Relaxed structures: Ni2Ge

Hydrostatic pressure was applied to Ni2Ge. The atoms and the lattice relaxed at each pressure.

Ni2Ge (P63/mmc), unstable to distortion according to a learned potential, relaxed in WC (Quantum ESPRESSO):
{"group": "P6_3/mmc", "cell": {"a": 3.977, "c": 5.022}, "sites": [["Ge", "2c", "1/3", "2/3", 0.25], ["Ni", "2a", 0, 0, 0], ["Ni", "2d", "1/3", "2/3", 0.75]]}

Ni2Ge (P63/mmc), at 1.5 GPa, relaxed in r2SCAN (VASP):
{"group": "P6_3/mmc", "cell": {"a": 3.972, "c": 5.019}, "sites": [["Ge", "2c", "1/3", "2/3", 0.25], ["Ni", "2a", 0, 0, 0], ["Ni", "2d", "1/3", "2/3", 0.75]]}

Ni2Ge (P63/mmc), at 1.5 GPa, relaxed in PBEsol (VASP):
{"group": "P6_3/mmc", "cell": {"a": 3.966, "c": 4.998}, "sites": [["Ge", "2c", "1/3", "2/3", 0.25], ["Ni", "2a", 0, 0, 0], ["Ni", "2d", "1/3", "2/3", 0.75]]}

Ni2Ge (P63/mmc), at 3 GPa, relaxed in r2SCAN (VASP):
{"group": "P6_3/mmc", "cell": {"a": 3.963, "c": 5.004}, "sites": [["Ge", "2c", "1/3", "2/3", 0.25], ["Ni", "2a", 0, 0, 0], ["Ni", "2d", "1/3", "2/3", 0.75]]}

Ni2Ge (P63/mmc), at 4.5 GPa, relaxed in r2SCAN (VASP):
{"group": "P6_3/mmc", "cell": {"a": 3.955, "c": 4.989}, "sites": [["Ge", "2c", "1/3", "2/3", 0.25], ["Ni", "2a", 0, 0, 0], ["Ni", "2d", "1/3", "2/3", 0.75]]}

Ni2Ge (P63/mmc), at 4.5 GPa, relaxed in PBEsol (VASP):
{"group": "P6_3/mmc", "cell": {"a": 3.95, "c": 4.969}, "sites": [["Ge", "2c", "1/3", "2/3", 0.25], ["Ni", "2a", 0, 0, 0], ["Ni", "2d", "1/3", "2/3", 0.75]]}

Ni2Ge (P63/mmc), at 6 GPa, relaxed in WC (Quantum ESPRESSO):
{"group": "P6_3/mmc", "cell": {"a": 3.944, "c": 4.963}, "sites": [["Ge", "2c", "1/3", "2/3", 0.25], ["Ni", "2a", 0, 0, 0], ["Ni", "2d", "1/3", "2/3", 0.75]]}
